Monoclinic CoAl7 from first principles

The starting structure is that of Al (P6_3/mmc), with 1/8 of the Al replaced by Co in one ordered arrangement.

Method
We optimised the atoms and lattice with plane-wave PBEsol in VASP, keeping the symmetry. For comparison we relaxed it with the machine-learned potential PET-OMat-S.

Computing times, on virtual CPUs of a shared server
Method | k-points | One run
PBEsol (VASP) | 8×13×4 | 2.3 min on 1 CPU
r2SCAN (VASP) | 8×13×4 | 6.2 min on 2 CPUs
PET-OMat-S | n/a | under 1 s on 1 CPU
One run is the wall time to compute the 8-atom cell from scratch, at fixed geometry with those k-points, plus any analysis of its bands, orbitals and charges, which differs between methods.

The density of states is a broadened average over interpolated bands, and can be 20% or more from the value at the Fermi level itself. PBEsol: This metal's shear constants change too much with the k-mesh or smearing to give. The properties listed below are for a state with no moment on Co.

Structure
The crystal is monoclinic, P2/m (No. 10), with a = 4.719 Å, b = 2.807 Å, c = 8.954 Å, β = 90.3°. Its sites are Al 1a (0, 0, 0), 2m (0.648, 0, 0.226), 1c (0, 0, 1/2), 2n (0.162, 1/2, 0.244), 1h (1/2, 1/2, 1/2); Co 1e (1/2, 1/2, 0).

Properties
Property | PBEsol | PET-OMat-S
Formation energy (eV/atom) | −0.055 | −0.058
Volume per atom (Å³) | 14.83 | 15.15
Bulk modulus (GPa) | 100 | 92
Density of states at E_F (states/eV per atom) | 0.47 | n/a
Highest phonon at Γ (cm⁻¹) | 409 | 399

It has no band gap in PBEsol, and the states at the Fermi level are mainly Co d and Al p.

Stability
At 0 K, PBEsol finds no imaginary vibration at the zone centre, though PET-OMat-S finds it unstable, with imaginary vibration at the zone centre (down to 46i cm⁻¹).